Crystal record: Sn4SbP2 (R-3m)

The starting structure is a calculated one from the Open Quantum Materials Database.

Method
The DFT code relaxed the cell in PBEsol, with the DFT code's soft PAW datasets, plane waves to 420 eV, Gaussian smearing of 0.1 eV. That geometry also served for the hybrid HSE06. A copy was also relaxed with the machine-learned potential SevenNet-0 and r2SCAN.

Computing times, on virtual CPUs of a shared AMD EPYC server
Method | k-points | One run
PBEsol | 10×10×10 | 63 s on 1 CPU
r2SCAN | 10×10×10 | 54 s on 1 CPU
HSE06 | 10×10×10 | 68 s on 16 CPUs
HISS | 10×10×10 | 52 s on 16 CPUs
SevenNet-0 | n/a | under 1 s on 1 CPU
One run is the wall time to compute the 7-atom cell from scratch, at fixed geometry with those k-points, plus any analysis of its bands, orbitals and charges, which differs between methods.

The formation energy's elemental references include orthorhombic P. HSE06 tends to make a metal's bands too wide and its moments too large, so a GGA is often nearer to measurement. The density of states is a broadened average over interpolated bands, and can be 20% or more from the value at the Fermi level itself.

Structure
The crystal is trigonal (R-3m). Its primitive cell in extended XYZ format, in Å:
7
Lattice="2.0345 3.5239 0 -2.0345 3.5239 0 0 -2.3492 11.9794" pbc="T T T"
P 0 2.349 3.545
P 0 2.349 8.435
Sn 0 0 4.884
Sn 0 4.698 7.095
Sn 0 0 10.128
Sn 0 4.698 1.852
Sb 0 0 0

Stability
At 0 K, PBEsol finds no imaginary vibration at the zone centre.

Properties
Property | PBEsol | HSE06 | SevenNet-0 | r2SCAN
Formation energy (eV/atom) | −0.038 | n/a | 0.018 | 0.044
Volume per atom (Å³) | 24.54 | n/a | 25.45 | 25.32
Bulk modulus (GPa) | 57 | n/a | 38 | 52
Density of states at E_F (states/eV per atom) | 0.37 | 0.29 | n/a | 0.32
Shear modulus (GPa) | 28 | n/a | 18 | 32
Debye temperature from elasticity (K) | 240 | n/a | 194 | 256
Highest phonon at Γ (cm⁻¹) | 209 | n/a | 162 | 216

It has no band gap in PBEsol. It has none in HSE06 or HISS either.